Hf5Fe4Pd (P4/mmm)

The starting structure is a calculated one from the Alexandria database (agm003648876).

VASP relaxed the cell in PBEsol, with PBE PAW potentials (Fe, Pd, Hf_pv), a 500 eV cutoff, Gaussian smearing of 0.1 eV. That geometry also served for r2SCAN+SOC (VASP). A copy was also relaxed with the machine-learned potential MACE-MPA-0 and r2SCAN (VASP).

Computing times, on virtual CPUs of a shared AMD EPYC server
Method | k-points | One run
PBEsol (VASP) | 11×11×2 | 4 min on 2 CPUs
r2SCAN (VASP) | 11×11×2 | 1.8 min on 16 CPUs
rMS-RPBEl (VASP) | 11×11×2 | 2.3 min on 16 CPUs
r2SCAN+SOC (VASP) | 11×11×2 | 9 min on 12 CPUs
MACE-MPA-0 | n/a | under 1 s on 1 CPU
One run is the wall time to compute the 10-atom cell from scratch, at fixed geometry with those k-points, plus any analysis of its bands, orbitals and charges, which differs between methods.

The properties listed below are for a state with no moment on Fe. Optical values are for the mean permittivity over polarisations, from direct transitions, broadened by 0.1 eV or more, and lack excitons, local fields and phonons. They have a k-mesh of their own (16×16×4), which can leave them a few per cent off. Free electrons have Gaussian fillings of 0.2 eV here, and an assumed damping of 0.1 eV. In tests on known metals, the reflectance of orange or red light was typically 5 points off, but up to 30 in coloured ones such as copper and gold. In tests on known crystals, the index and extinction at 193 nm were typically 0.1 off, and at times 0.6. The density of states is a broadened average over interpolated bands, and can be 20% or more from the value at the Fermi level itself.

Property | Method and value
Formation energy (eV/atom) | PBEsol gives −0.429, MACE-MPA-0 gives −0.379, r2SCAN gives −0.249
Volume per atom (Å³) | PBEsol gives 15.35, MACE-MPA-0 gives 16.02, r2SCAN gives 15.70
Reflectance at 589 nm (%) | PBEsol gives 52.0, r2SCAN gives 51.6
Refractive index at 589 nm | PBEsol gives 3.58, r2SCAN gives 3.72
Extinction coefficient at 193 nm | PBEsol gives 2.94, r2SCAN gives 2.75
Bulk modulus (GPa) | MACE-MPA-0 gives 129
Density of states at E_F (states/eV per atom) | PBEsol gives 0.54, r2SCAN+SOC gives 0.39, r2SCAN gives 0.39

It has no band gap in PBEsol, and the states at the Fermi level are mainly Fe d and Hf d. In GPAW, PBEsol gives a refractive index at 589 nm of 3.23 and an extinction coefficient at 193 nm of 2.66.

At 0 K, MACE-MPA-0 finds no imaginary vibration in a supercell of 40 atoms.

The crystal is tetragonal (P4/mmm). Its primitive cell in POSCAR format:
Hf5Fe4Pd
1.0
3.0744 0 0
0 3.0744 0
0 0 16.2424
Fe Pd Hf
4 1 5
Direct
0.5 0.5 0.096
0.5 0.5 0.904
0.5 0.5 0.2891
0.5 0.5 0.7109
0.5 0.5 0.5
0 0 0
0 0 0.1917
0 0 0.8083
0 0 0.3849
0 0 0.6151